Relaxed structures: Ag2CdI4

Films of Ag2CdI4 with (101) faces were cut to different thicknesses. Each has the bulk's composition, and bare surfaces. The in-plane lattice was held at the bulk's, and all atoms relaxed.

The (101) surface of Ag2CdI4 (I-42m), 5.7 Å film, relaxed in HSE06:
7
Lattice="6.6191 0 0 -3.3096 7.1961 0 0 0 17.3352" pbc="T T F"
I 4.957 3.49 6.43
I 1.831 6.331 7.67
Ag -0.258 1.67 7.926
Cd 3.488 4.216 8.668
Ag -0.258 6.761 9.41
I 1.831 2.1 9.666
I -1.662 4.941 10.906

The (101) surface of Ag2CdI4 (I-42m), 5.7 Å film, relaxed in PBEsol:
7
Lattice="6.3696 0 0 -3.1848 6.9982 0 0 0 17.3352" pbc="T T F"
I -1.531 3.416 6.431
I 1.718 6.141 7.61
Ag -0.289 1.595 7.988
Cd 3.389 4.1 8.668
Ag -0.289 6.605 9.347
I 1.718 2.059 9.725
I -1.531 4.784 10.904

The (101) surface of Ag2CdI4 (I-42m), 5.7 Å film, relaxed in r2SCAN:
7
Lattice="6.5168 0 0 -3.2584 7.1414 0 0 0 17.3352" pbc="T T F"
I 4.912 3.47 6.418
I 1.794 6.275 7.613
Ag -0.284 1.658 7.992
Cd 3.451 4.184 8.668
Ag -0.284 6.709 9.343
I 1.794 2.092 9.722
I -1.605 4.897 10.917

The (101) surface of Ag2CdI4 (I-42m), 11.3 Å film, relaxed in HSE06:
14
Lattice="6.6191 0 0 -3.3096 7.1961 0 0 0 23.0067" pbc="T T F"
I 4.957 3.596 6.289
Ag -0.36 1.655 7.728
I 1.662 6.364 7.731
Cd 3.41 4.271 8.477
I 1.782 2.124 9.409
Ag 0.088 7.014 10.023
I -1.611 4.852 10.745
I 5.008 0.598 12.262
Ag 3.398 5.633 12.984
I 1.782 3.326 13.598
Cd 3.41 1.179 14.53
Ag -0.36 3.796 15.279
I -1.647 6.282 15.275
I 4.957 1.854 16.717

The (101) surface of Ag2CdI4 (I-42m), 11.3 Å film, relaxed in PBEsol:
14
Lattice="6.3696 0 0 -3.1848 6.9982 0 0 0 23.0067" pbc="T T F"
I -1.563 3.474 6.39
I 1.536 6.125 7.755
Ag -0.437 1.562 7.922
Cd 3.301 4.112 8.596
I 1.651 2.036 9.573
Ag 0.139 6.839 10.048
I -1.442 4.666 10.817
I 4.928 0.635 12.189
Ag 3.323 5.46 12.959
I 1.651 3.265 13.434
Cd 3.301 1.188 14.41
Ag -0.437 3.739 15.084
I -1.649 6.174 15.251
I 4.806 1.826 16.616

The (101) surface of Ag2CdI4 (I-42m), 11.3 Å film, relaxed in r2SCAN:
14
Lattice="6.5168 0 0 -3.2584 7.1414 0 0 0 23.0067" pbc="T T F"
I 4.875 3.525 6.308
I 1.605 6.26 7.709
Ag -0.434 1.618 7.862
Cd 3.369 4.203 8.526
I 1.725 2.081 9.498
Ag 0.146 6.966 10.03
I -1.511 4.773 10.771
I 5.006 0.636 12.235
Ag 3.405 5.585 12.976
I 1.725 3.328 13.508
Cd 3.369 1.206 14.48
Ag -0.434 3.791 15.144
I -1.653 6.291 15.297
I 4.875 1.885 16.698

The (101) surface of Ag2CdI4 (I-42m), 17.0 Å film, relaxed in HSE06:
21
Lattice="6.6191 0 0 -3.3096 7.1961 0 0 0 28.6781" pbc="T T F"
I 4.924 3.676 6.165
Ag -0.378 1.761 7.631
I 1.639 6.467 7.618
Cd 3.381 4.367 8.352
I 1.759 2.226 9.319
Ag 0.062 7.109 9.915
I -1.627 4.927 10.613
I 5.028 0.647 12.141
Ag 3.35 5.6 12.857
I 1.695 3.38 13.587
Cd 3.36 1.235 14.339
I -1.614 6.286 15.091
Ag 0.04 4.066 15.822
I 5.028 1.823 16.537
I 1.683 4.74 18.066
Ag 3.371 2.557 18.763
I 1.759 0.244 19.359
Cd 0.071 5.299 20.327
Ag 6.241 0.709 21.048
I 4.949 3.199 21.06
I 1.615 5.99 22.513

The (101) surface of Ag2CdI4 (I-42m), 17.0 Å film, relaxed in PBEsol:
21
Lattice="6.3696 0 0 -3.1848 6.9982 0 0 0 28.6781" pbc="T T F"
I -1.591 3.651 6.356
I 1.514 6.331 7.735
Ag -0.454 1.772 7.924
Cd 3.264 4.298 8.552
I 1.629 2.23 9.585
Ag 3.272 0.008 10.028
I -1.464 4.801 10.77
I 4.934 0.717 12.163
Ag 3.219 5.455 12.893
I 1.573 3.302 13.544
Cd 3.239 1.201 14.339
I -1.612 6.098 15.134
Ag 0.034 3.946 15.785
I 4.934 1.685 16.515
I 1.721 4.599 17.908
Ag 3.272 2.394 18.65
I 1.629 0.172 19.093
Cd 0.08 5.102 20.126
Ag 5.916 0.63 20.754
I 4.699 3.07 20.943
I 1.594 5.749 22.322

The (101) surface of Ag2CdI4 (I-42m), 17.0 Å film, relaxed in r2SCAN:
21
Lattice="6.5168 0 0 -3.2584 7.1414 0 0 0 28.6781" pbc="T T F"
I 4.838 3.627 6.203
I 1.581 6.398 7.615
Ag -0.449 1.761 7.793
Cd 3.331 4.324 8.415
I 1.697 2.217 9.448
Ag 0.105 7.081 9.936
I -1.539 4.867 10.655
I 5.009 0.689 12.138
Ag 3.307 5.55 12.849
I 1.64 3.358 13.565
Cd 3.317 1.226 14.339
I -1.619 6.235 15.113
Ag 0.049 4.043 15.829
I 5.009 1.762 16.54
I 1.72 4.726 18.023
Ag 3.363 2.511 18.742
I 1.697 0.234 19.23
Cd 0.073 5.268 20.263
Ag 6.068 0.69 20.885
I 4.839 3.194 21.063
I 1.58 5.966 22.475

The (101) surface of Ag2CdI4 (I-42m), 22.7 Å film, relaxed in HSE06:
28
Lattice="6.6191 0 0 -3.3096 7.1961 0 0 0 34.3496" pbc="T T F"
I -1.713 3.729 6.084
Ag -0.394 1.815 7.547
I 1.625 6.521 7.524
Cd 3.364 4.423 8.269
I 1.741 2.284 9.238
Ag 0.046 7.166 9.818
I -1.641 4.986 10.527
I 5.019 0.708 12.038
Ag 3.341 5.669 12.775
I 1.683 3.443 13.479
Cd 3.348 1.301 14.23
I -1.623 6.357 15.008
Ag 0.033 4.131 15.719
I 5.028 1.877 16.418
I 1.718 4.809 17.932
Ag 3.342 2.554 18.631
I 1.687 0.328 19.342
Cd 0.039 5.385 20.12
I 4.992 3.242 20.87
Ag 0.032 1.017 21.575
I 1.709 5.977 22.312
I 1.669 1.7 23.823
Ag 0.046 6.716 24.531
I -1.568 4.401 25.112
Cd 0.055 2.262 26.08
I 4.935 0.165 26.826
Ag 2.916 4.87 26.803
I 1.597 2.957 28.266

The (101) surface of Ag2CdI4 (I-42m), 22.7 Å film, relaxed in PBEsol:
28
Lattice="6.3696 0 0 -3.1848 6.9982 0 0 0 34.3496" pbc="T T F"
I -1.612 3.671 6.349
I 1.497 6.349 7.716
Ag -0.469 1.79 7.913
Cd 3.25 4.323 8.549
I 1.608 2.259 9.578
Ag 3.265 0.042 10.008
I -1.484 4.85 10.767
I 4.919 0.788 12.137
Ag 3.22 5.545 12.896
I 1.555 3.395 13.525
Cd 3.226 1.295 14.309
I -1.626 6.203 15.143
Ag 0.022 4.043 15.772
I 4.921 1.778 16.482
I 1.736 4.724 17.867
Ag 3.207 2.459 18.577
I 1.559 0.298 19.207
Cd 0.041 5.207 20.04
I 4.74 3.106 20.824
Ag 0.035 0.956 21.453
I 1.734 5.714 22.212
I 1.701 1.652 23.582
Ag 0.081 6.459 24.342
I -1.577 4.243 24.771
Cd 0.065 2.178 25.8
Ag 2.716 4.712 26.437
I 4.682 0.152 26.634
I 1.573 2.83 28.001

The (101) surface of Ag2CdI4 (I-42m), 22.7 Å film, relaxed in r2SCAN:
28
Lattice="6.5168 0 0 -3.2584 7.1414 0 0 0 34.3496" pbc="T T F"
I 4.828 3.669 6.141
I 1.567 6.43 7.543
Ag -0.465 1.792 7.722
Cd 3.319 4.362 8.354
I 1.682 2.252 9.374
Ag 0.086 7.114 9.86
I -1.556 4.909 10.597
I 4.996 0.74 12.053
Ag 3.3 5.615 12.797
I 1.621 3.421 13.477
Cd 3.301 1.291 14.245
I -1.634 6.312 15.061
Ag 0.029 4.105 15.742
I 4.993 1.823 16.442
I 1.734 4.811 17.907
Ag 3.287 2.529 18.608
I 1.625 0.322 19.289
Cd 0.043 5.344 20.104
I 4.879 3.214 20.872
Ag 0.042 1.019 21.553
I 1.737 5.895 22.296
I 1.702 1.726 23.752
Ag 0.086 6.662 24.49
I -1.576 4.383 24.975
Cd 0.061 2.273 25.996
Ag 2.793 4.843 26.628
I 4.825 0.205 26.806
I 1.569 2.966 28.208
